Monoclinic Hf2Zr2S5Se3 from first principles

The starting structure is that of HfS2 (P-3m1), with 1/2 of the Hf replaced by Zr and 3/8 of the S replaced by Se in one ordered arrangement.

Method
The geometry is from PBE+D3(BJ) (VASP, 450 eV cutoff) under symmetry constraints. Single-point runs followed with r2SCAN (VASP). Values from the machine-learned potential PET-OMAD-S+D3(BJ) follow a separate relaxation.

Computing times, on virtual CPUs of a shared server
Method | k-points | One run
PBE+D3(BJ) (VASP) | 7×7×7 | 3.8 min on 6 CPUs
r2SCAN (VASP) | 7×7×7 | 6.6 min on 6 CPUs
PET-OMAD-S+D3(BJ) | n/a | under 1 s on 1 CPU
One run is the wall time to compute the 12-atom cell from scratch, at fixed geometry with those k-points, plus any analysis of its bands, orbitals and charges, which differs between methods.

The formation energy's elemental references include the S8 molecule.

Structure
data_Hf2Zr2S5Se3
_symmetry_space_group_name_H-M 'Cm'
_symmetry_Int_Tables_number 8
_cell_length_a 13.346
_cell_length_b 3.659
_cell_length_c 12.654
_cell_angle_alpha 90
_cell_angle_beta 117.88
_cell_angle_gamma 90
loop_
_atom_site_label
_atom_site_fract_x
_atom_site_fract_y
_atom_site_fract_z
S1 0.3803 0 0.8565
S2 0.625 0 0.1464
S3 0.1252 0 0.3981
S4 0.3784 0 0.3575
S5 0.6201 0 0.6419
Se1 0.1375 0 0.8975
Se2 0.8648 0 0.1014
Se3 0.8619 0 0.5982
Zr1 0.0023 0 0.001
Zr2 0.5053 0 0.2546
Hf1 0.9998 0 0.4986
Hf2 0.4992 0 0.7483

Properties
Band gap (eV): PBE+D3(BJ) gives 0.42, r2SCAN gives 0.72
Formation energy (eV/atom): PBE+D3(BJ) gives −1.548, PET-OMAD-S+D3(BJ) gives −1.557
Volume per atom (Å³): PBE+D3(BJ) gives 22.76, PET-OMAD-S+D3(BJ) gives 21.29
Bulk modulus (GPa): PET-OMAD-S+D3(BJ) gives 46

In PBE+D3(BJ) the gap is nearly direct; the valence edge is mainly Se p and S p; the conduction edge is mainly Zr d and Hf d.

Stability
At 0 K, PET-OMAD-S+D3(BJ) finds no imaginary vibration in a supercell of 48 atoms.